Relaxed structures: Ba3GeO

In Ba3GeO, a fraction x of the Ge atoms was replaced by Si. Every composition used one cell of 10 atoms with 2 of these sites, and the atoms and the lattice relaxed.

Ba3GeO (I4/mcm), unstable to distortion according to a learned potential, relaxed in PBEsol (Quantum ESPRESSO):
{"group": "I4/mcm", "cell": {"a": 7.478, "c": 10.721}, "sites": [["Ba", "4a", 0, 0, 0.25], ["Ba", "8h", 0.1974, 0.3026, 0.5], ["Ge", "4b", 0, 0.5, 0.25], ["O", "4c", 0, 0, 0]]}

Ba3GeO (I4/mcm), unstable to distortion according to a learned potential, relaxed in r2SCAN (VASP):
{"group": "I4/mcm", "cell": {"a": 7.569, "c": 10.792}, "sites": [["Ba", "4a", 0, 0, 0.25], ["Ba", "8h", 0.1984, 0.3016, 0.5], ["Ge", "4b", 0, 0.5, 0.25], ["O", "4c", 0, 0, 0]]}

Ba3GeO (I4/mcm), unstable to distortion according to a learned potential, relaxed in SG4 (VASP):
{"group": "I4/mcm", "cell": {"a": 7.457, "c": 10.679}, "sites": [["Ba", "4a", 0, 0, 0.25], ["Ba", "8h", 0.1996, 0.3004, 0.5], ["Ge", "4b", 0, 0.5, 0.25], ["O", "4c", 0, 0, 0]]}

Ba6SiGeO2 (I-42m), unstable to distortion according to a learned potential, relaxed in PBEsol (Quantum ESPRESSO):
{"group": "I-42m", "cell": {"a": 7.467, "c": 10.711}, "sites": [["Ba", "4c", 0, 0.5, 0], ["Ba", "8i", 0.197, 0.197, 0.2507], ["Ge", "2a", 0, 0, 0], ["O", "4d", 0, 0.5, 0.25], ["Si", "2b", 0, 0, 0.5]]}

Ba6SiGeO2 (I-42m), unstable to distortion according to a learned potential, relaxed in SG4 (VASP):
{"group": "I-42m", "cell": {"a": 7.444, "c": 10.666}, "sites": [["Ba", "4c", 0, 0.5, 0], ["Ba", "8i", 0.199, 0.199, 0.2509], ["Ge", "2a", 0, 0, 0], ["O", "4d", 0, 0.5, 0.25], ["Si", "2b", 0, 0, 0.5]]}

Ba3SiO (I4/mcm), unstable to distortion according to a learned potential, relaxed in PBEsol (Quantum ESPRESSO):
{"group": "I4/mcm", "cell": {"a": 7.459, "c": 10.699}, "sites": [["Ba", "4a", 0, 0, 0.25], ["Ba", "8h", 0.1966, 0.3034, 0.5], ["O", "4c", 0, 0, 0], ["Si", "4b", 0, 0.5, 0.25]]}

Ba3SiO (I4/mcm), unstable to distortion according to a learned potential, relaxed in r2SCAN (VASP):
{"group": "I4/mcm", "cell": {"a": 7.556, "c": 10.779}, "sites": [["Ba", "4a", 0, 0, 0.25], ["Ba", "8h", 0.198, 0.302, 0.5], ["O", "4c", 0, 0, 0], ["Si", "4b", 0, 0.5, 0.25]]}

Ba3SiO (I4/mcm), unstable to distortion according to a learned potential, relaxed in SG4 (VASP):
{"group": "I4/mcm", "cell": {"a": 7.433, "c": 10.652}, "sites": [["Ba", "4a", 0, 0, 0.25], ["Ba", "8h", 0.1985, 0.3015, 0.5], ["O", "4c", 0, 0, 0], ["Si", "4b", 0, 0.5, 0.25]]}
